Relaxed structures: Ag

Films of Ag with (110) faces were cut to different thicknesses. Each has the bulk's composition, and bare surfaces. The in-plane lattice was held at the bulk's, and all atoms relaxed.

The (110) surface of Ag (Fm-3m), 4.2 Å film, relaxed in LDA (Quantum ESPRESSO):
3
Lattice="2.8304 0 0 0 4.0028 0 0 0 15.8311" pbc="T T F"
Ag 1.415 2.001 6.564
Ag 0 0 7.916
Ag 1.415 2.001 9.267

The (110) surface of Ag (Fm-3m), 5.7 Å film, relaxed in LDA (Quantum ESPRESSO):
4
Lattice="2.8304 0 0 0 4.0028 0 0 0 17.2466" pbc="T T F"
Ag 1.415 2.001 6.611
Ag 0 0 7.852
Ag 1.415 2.001 9.394
Ag 0 0 10.636

The (110) surface of Ag (Fm-3m), 7.1 Å film, relaxed in LDA (Quantum ESPRESSO):
5
Lattice="2.8304 0 0 0 4.0028 0 0 0 18.6622" pbc="T T F"
Ag 1.415 2.001 6.575
Ag 0 0 7.875
Ag 1.415 2.001 9.331
Ag 0 0 10.787
Ag 1.415 2.001 12.087

The (110) surface of Ag (Fm-3m), 8.5 Å film, relaxed in LDA (Quantum ESPRESSO):
6
Lattice="2.8304 0 0 0 4.0028 0 0 0 20.0777" pbc="T T F"
Ag 1.415 2.001 6.582
Ag 0 0 7.864
Ag 1.415 2.001 9.353
Ag 0 0 10.724
Ag 1.415 2.001 12.213
Ag 0 0 13.496
